La2TiN2Te2 (I4/mmm)

La2TiN2Te2 was built from La2ZrN2Se2 (I4/mmm) by replacing Zr by Ti, then replacing Se by Te.

How was it computed?
The geometry is from r2SCAN (VASP, 520 eV cutoff) under symmetry constraints. Single-point runs followed with the hybrid HSE06 (VASP). Values from PBEsol (VASP) and the machine-learned potential PET-OMAD-S follow a separate relaxation.

Computing times, on virtual CPUs of a shared Intel Xeon server
Method | k-points | One run
r2SCAN (VASP) | 9×9×9 | 5 min on 4 CPUs
PBEsol (VASP) | 9×9×9 | 3.6 min on 2 CPUs
SCAN+rVV10 (VASP) | 9×9×9 | 2.9 min on 6 CPUs
revTPSS (VASP) | 9×9×9 | 10 min on 2 CPUs
HSE06 (VASP) | 5×5×5 | 17 min on 16 CPUs
HSE12s (VASP) | 5×5×5 | 21 min on 16 CPUs
PET-OMAD-S | n/a | under 1 s on 1 CPU
One run is the wall time to compute the 7-atom cell from scratch, at fixed geometry with those k-points, plus any analysis of its bands, orbitals and charges, which differs between methods.

Spin-orbit coupling is left out of the properties listed below, though the crystal holds Te. The density of states is a broadened average over interpolated bands, and can be 20% or more from the value at the Fermi level itself.

What does the calculation predict?
Band gap (eV): r2SCAN gives 0.17, HSE06 gives 0.47, PBEsol gives 0.00
Formation energy (eV/atom): r2SCAN gives −1.774, PBEsol gives −1.603, PET-OMAD-S gives −1.483
Volume per atom (Å³): r2SCAN gives 21.94, PBEsol gives 20.45, PET-OMAD-S gives 21.21
Density of states at E_F (states/eV per atom): PBEsol gives 0.07

The r2SCAN gap is so narrow that the bands may be crossed or inverted.

What is known of its stability?
At 0 K, PET-OMAD-S finds it unstable, with imaginary vibration at the zone centre (down to 49i cm⁻¹).

Where are the atoms?
{"space_group": "I4/mmm (No. 139)", "abc_angstrom": [4.181, 4.181, 17.577], "angles": [90, 90, 90], "sites": [["N", "4c", 0, 0.5, 0], ["Te", "4e", 0, 0, 0.1714], ["Ti", "2a", 0, 0, 0], ["La", "4e", 0, 0, 0.4038]]}